Relaxed structures: AuAg

A uniaxial stress strained AuAg along [100]. Positive strain is tensile. Indices refer to the conventional cell of the ordered crystal (P4/mmm). On the cubic axes of the simpler crystal in which Ag and Au aren't told apart, [100] is of the type <110>. The atoms and the rest of the lattice relaxed, so that the only stress is the imposed one.

AuAg (P4/mmm), -3% uniaxial strain along [100], relaxed in PBE (VASP):
{"group": "Pmmm", "cell": {"a": 2.822, "b": 2.932, "c": 4.275}, "sites": [["Ag", "1h", 0.5, 0.5, 0.5], ["Au", "1a", 0, 0, 0]]}

AuAg (P4/mmm), -1.5% uniaxial strain along [100], relaxed in PBE (VASP):
{"group": "Pmmm", "cell": {"a": 2.866, "b": 2.923, "c": 4.245}, "sites": [["Ag", "1h", 0.5, 0.5, 0.5], ["Au", "1a", 0, 0, 0]]}

AuAg (P4/mmm), +1.5% uniaxial strain along [100], relaxed in PBE (VASP):
{"group": "Pmmm", "cell": {"a": 2.903, "b": 2.953, "c": 4.168}, "sites": [["Ag", "1h", 0.5, 0.5, 0.5], ["Au", "1a", 0, 0, 0]]}

AuAg (P4/mmm), +3% uniaxial strain along [100], relaxed in PBE (VASP) (doubtful):
{"group": "Pmmm", "cell": {"a": 2.922, "b": 2.997, "c": 4.094}, "sites": [["Ag", "1h", 0.5, 0.5, 0.5], ["Au", "1a", 0, 0, 0]]}

AuAg (P4/mmm), +3% uniaxial strain along [100], other dimensions held, relaxed in PBE (VASP):
{"group": "Pmmm", "cell": {"a": 2.909, "b": 2.997, "c": 4.211}, "sites": [["Ag", "1h", 0.5, 0.5, 0.5], ["Au", "1a", 0, 0, 0]]}
